Crystal record: Ta2Ru2CN3 (Pmm2)

Ta2Ru2CN3 was modelled from Ta2Mo2CN3 (Pmm2; itself made from MoN by substitution) by replacing Mo by Ru.

How was it computed?
The geometry is from r2SCAN (our DFT code, 500 eV cutoff) under symmetry constraints. Single-point runs followed with the hybrid HSE06 (our DFT code). Values from PBEsol (our DFT code) follow a separate relaxation.

Computing times, on virtual CPUs of a shared AMD EPYC server
Method | k-points | One run
r2SCAN (our DFT code) | 14×7×8 | 94 s on 1 CPU
PBEsol (our DFT code) | 14×7×8 | 66 s on 1 CPU
OFR2 (VASP) | 14×7×8 | not given
SCAN (VASP) | 14×7×8 | not given
HSE06 (our DFT code) | 11×6×7 | 1.7 min on 4 CPUs
HSE12s (our DFT code) | 11×6×7 | 1.8 min on 4 CPUs
One run is the wall time to compute the 8-atom cell from scratch, at fixed geometry with those k-points, plus any analysis of its bands, orbitals and charges, which differs between methods.

A machine-learned potential finds that this structure, once disturbed, distorts and gains at least 19 meV per atom. The formation energy's elemental references include diamond-cubic C. HSE06 tends to make a metal's bands too wide and its moments too large, so a GGA is often nearer to measurement. The density of states is a broadened average over interpolated bands, and can be 20% or more from the value at the Fermi level itself.

Where are the atoms?
The crystal is orthorhombic (Pmm2). Its primitive cell in extended XYZ format, in Å:
8
Lattice="2.9144 0 0 0 5.6794 0 0 0 4.9847" pbc="T T T"
C 0 0 3.286
N 1.457 0 0.775
N 1.457 2.84 4.237
N 0 2.84 1.623
Ru 1.457 4.286 2.545
Ru 1.457 1.393 2.545
Ta 0 4.268 4.956
Ta 0 1.411 4.956

What does the calculation predict?
Formation energy (eV/atom): r2SCAN gives −0.328, PBEsol gives −0.354
Volume per atom (Å³): r2SCAN gives 10.31, PBEsol gives 10.12
Bulk modulus (GPa): PBEsol gives 338
Density of states at E_F (states/eV per atom): r2SCAN gives 0.46, HSE06 gives 0.30, PBEsol gives 0.48
Shear modulus (GPa): PBEsol gives 172
Debye temperature from elasticity (K): PBEsol gives 564

It has no band gap in r2SCAN. It has none in HSE06 or HSE12s either.

What is known of its stability?
At 0 K, PBEsol finds no imaginary vibration at the zone centre, though the machine-learned potential MACE-MPA-0 finds a vibration that is very soft or unstable.